Relaxed structures: Ca2AgTeO6

In Ca2AgTeO6, one O atom in 18 (site 4 of 6) was replaced by F or S. All runs used one cell of 30 atoms, in which the atoms and the lattice relaxed.

Ca2AgTeO6 (P1), relaxed in HSE03:
30
Lattice="-2.7536 -2.9264 -4.415 -5.4301 5.5553 -0.0616 8.1231 2.6684 -4.3892" pbc="T T T"
O 1.118 3.474 -8.511
O 3.305 2.416 -7.18
Ca 2.633 0.116 -6.512
Ca 0.017 2.846 -6.543
O -0.617 5.17 -6.378
O -3.96 4.204 -5.223
O 1.475 4.217 -5.194
O -4.379 1.281 -5.14
O 1.057 1.294 -5.111
O 1.062 6.863 -5.143
Te -0.01 5.344 -4.574
Te -0.016 -0.224 -4.541
Ag -2.751 2.607 -4.5
Ag 2.685 2.62 -4.471
O -0.973 -1.858 -4.099
O -1.57 0.819 -4.092
O 3.866 0.832 -4.063
O -0.967 3.711 -4.131
O 4.468 3.724 -4.102
O 0.618 -0.239 -2.762
O 0.623 5.329 -2.794
Ca -5.485 3.016 -2.155
Ca -2.665 5.76 -2.157
Ca -2.67 0.191 -2.124
Ca -0.049 3.029 -2.126
O -3.304 2.515 -1.96
O 2.131 2.528 -1.931
O -1.212 1.562 -0.776
Te -2.698 2.689 -0.156
Ag -5.433 5.52 -0.114

Ca2AgTeO6 (P1), relaxed in HSE06:
30
Lattice="-2.7546 -2.9215 -4.4177 -5.4225 5.5458 -0.0676 8.1135 2.6703 -4.3882" pbc="T T T"
O 1.118 3.482 -8.512
O 3.299 2.418 -7.186
Ca 0.016 2.843 -6.55
Ca 2.625 0.114 -6.521
O -0.618 5.166 -6.381
O -3.958 4.197 -5.23
O 1.473 4.213 -5.197
O -4.375 1.279 -5.145
O 1.056 1.294 -5.112
O 1.063 6.855 -5.147
Te -0.011 5.339 -4.579
Te -0.018 -0.222 -4.544
Ag -2.75 2.602 -4.508
Ag 2.68 2.618 -4.476
O -0.982 -1.848 -4.097
O -1.566 0.827 -4.091
O 3.865 0.842 -4.059
O -0.975 3.713 -4.133
O 4.456 3.728 -4.1
O 0.616 -0.237 -2.766
O 0.624 5.324 -2.801
Ca -5.481 3.005 -2.168
Ca -2.66 5.75 -2.165
Ca -2.668 0.188 -2.129
Ca -0.051 3.02 -2.135
O -3.301 2.511 -1.96
O 2.129 2.527 -1.928
O -1.211 1.558 -0.777
Te -2.694 2.684 -0.158
Ag -5.425 5.509 -0.123

F substituting for O (site 4 of 6) in Ca2AgTeO6 (P1), 1 in 18, relaxed in PBEsol (doubtful: the result may have an error that comes from the set-up or the analysis):
30
Lattice="-2.8083 -2.9956 -4.2349 -5.5285 5.6232 -0.0236 8.3577 2.7567 -4.2721" pbc="T T T"
O 3.43 2.336 -6.941
Ca 2.827 0.029 -6.174
Ca 0.067 2.966 -6.227
O -0.454 5.3 -6.212
F -4.645 1.246 -5.051
O 1.124 1.337 -4.959
O -4.044 4.274 -4.986
O 1.676 4.365 -4.972
O 1.159 7.041 -4.89
Te 0.011 -0.184 -4.374
Te 5.477 5.242 -4.439
Te 0.121 5.474 -4.355
Ag 2.795 2.638 -4.343
Ag -2.832 -2.914 -4.222
O -0.932 -1.881 -3.978
O 3.908 0.743 -4.012
O -1.632 0.802 -4.033
Ag -2.697 2.86 -4.048
O 4.702 3.537 -4.026
O -0.689 3.756 -3.998
O 3.997 6.371 -4.043
O 0.609 -0.188 -2.558
O 0.658 5.563 -2.523
Ca -2.735 0.066 -2.125
O -3.523 2.327 -1.987
O 2.219 2.626 -1.975
Ca -5.591 3.168 -1.961
Ca -2.761 5.973 -2.034
Ca 0.068 3.234 -1.904
O -1.289 1.663 -0.895

F substituting for O (site 4 of 6) in Ca2AgTeO6 (P1), 1 in 18, relaxed in HSE06 (doubtful: the result may have an error that comes from the set-up or the analysis):
30
Lattice="-2.8365 -2.988 -4.3833 -5.5019 5.5274 -0.0212 8.3535 2.7428 -4.3587" pbc="T T T"
Ag 5.448 -0.128 -8.583
O 3.447 2.146 -7.265
Ca 2.818 -0.121 -6.453
Ca 0.029 2.788 -6.446
O -0.519 -0.191 -6.342
O -0.47 5.031 -6.271
F -4.739 1.141 -5.219
O -4.04 4.228 -5.168
O 1.256 1.38 -5.105
O 1.748 4.206 -5.066
O 1.053 6.854 -5.125
Te 5.438 5.115 -4.558
Te 0.059 -0.158 -4.502
Ag 2.825 2.534 -4.53
Te 0.112 5.348 -4.48
O -1.527 0.849 -4.178
O -0.886 -1.778 -4.109
O 3.837 0.755 -4.137
O 4.577 3.457 -4.074
O 4.03 6.236 -4.085
O -0.635 3.704 -3.969
Ag -2.748 2.981 -3.92
O 0.686 -0.107 -2.725
O 0.647 5.618 -2.697
Ca -2.692 0.059 -2.341
O -3.629 2.194 -1.96
Ca -5.62 3.144 -2.039
Ca -2.733 5.941 -2.01
Ca 0.093 3.225 -1.85
O -1.376 1.601 -0.981

S substituting for O (site 4 of 6) in Ca2AgTeO6 (P1), 1 in 18, relaxed in PBEsol (doubtful: the result may have an error that comes from the set-up or the analysis):
30
Lattice="-2.7703 -3.0441 -4.3127 -5.3809 5.7041 -0.0609 8.2169 2.9007 -4.3993" pbc="T T T"
Ag 0.157 5.537 -8.7
O 3.402 2.282 -7.016
Ca 2.739 0.132 -6.365
Ca 0.061 2.966 -6.445
O -0.492 5.229 -6.437
O 1.647 4.425 -5.253
O -3.899 4.399 -5.117
O 1.159 7.096 -5.142
O 1.105 1.393 -5.046
S -4.667 1.779 -4.592
Ag 2.801 2.773 -4.568
Te 0.144 5.541 -4.628
Te 5.505 5.362 -4.5
Te -0.012 -0.088 -4.423
Ag -2.626 2.863 -4.413
O 3.863 0.82 -4.271
O 4.715 3.636 -4.193
O -0.79 3.819 -4.156
O -1.641 1.019 -4.132
O 3.887 6.379 -4.142
O -1.16 -1.504 -3.757
O 0.655 5.527 -2.783
O 0.657 -0.035 -2.636
Ca -2.602 6.285 -2.416
Ca -2.589 0.051 -2.178
Ca 0.007 3.233 -2.062
O -3.24 2.436 -1.954
O 2.182 2.722 -1.95
Ca -5.366 3.214 -2.02
O -1.098 1.638 -0.807
